Orthorhombic Mg2SnCdO4 from first principles

This crystal was derived from Mg2SnZnO4 (Amm2; itself made from Mg3ZnO4 by substitution) by replacing Zn by Cd.

PBEsol: plane-wave DFT, gave the structure
HSEsol: hybrid DFT, at the PBEsol geometry
SevenNet-l3i5: machine-learned potential, relaxed for itself

Computing times, on virtual CPUs of a shared Intel Xeon (Granite Rapids) server
Method | k-points | One run
PBEsol | 9×5×5 | 2.4 min on 2 CPUs
r2SCAN | 9×5×5 | 3.2 min on 1 CPU
HSEsol | 5×3×3 | 2.2 min on 4 CPUs
SevenNet-l3i5 | n/a | 1.7 s on 1 CPU
One run is the wall time to compute the 16-atom cell from scratch, at fixed geometry with those k-points, plus any analysis of its bands, orbitals and charges, which differs between methods.

A machine-learned potential finds that this structure, once disturbed, distorts and gains at least 72 meV per atom. The HSEsol k-mesh misses a band edge, which was reached by a step of 0.23 eV along the PBEsol bands.

The crystal is orthorhombic (Amm2). Its primitive cell in extended XYZ format, in Å:
16
Lattice="3.8168 0 0 0 4.5407 6.0987 0 -4.5407 6.0987" pbc="T T T"
O 0 -2.327 5.887
O 1.908 0 6.766
O 0 0 9.708
O 1.908 -2.172 8.637
O 0 2.327 5.887
O 1.908 0 0.193
O 0 0 1.986
O 1.908 2.172 8.637
Mg 1.908 0 8.799
Mg 1.908 -2.475 6.653
Mg 0 0 11.969
Mg 1.908 2.475 6.653
Cd 0 2.32 3.64
Cd 0 -2.32 3.64
Sn 0 0 5.664
Sn 1.908 0 2.86

Cd has 4 O at 2.20 to 2.25 Å.

At 0 K, SevenNet-l3i5 finds it unstable, with imaginary vibration at the zone centre (down to 108i cm⁻¹).

Method | Band gap (eV) | Formation energy (eV/atom) | Volume per atom (Å³)
PBEsol | 0.26 | −1.780 | 13.21
HSEsol | 0.82 | n/a | n/a
SevenNet-l3i5 | n/a | −1.736 | 13.63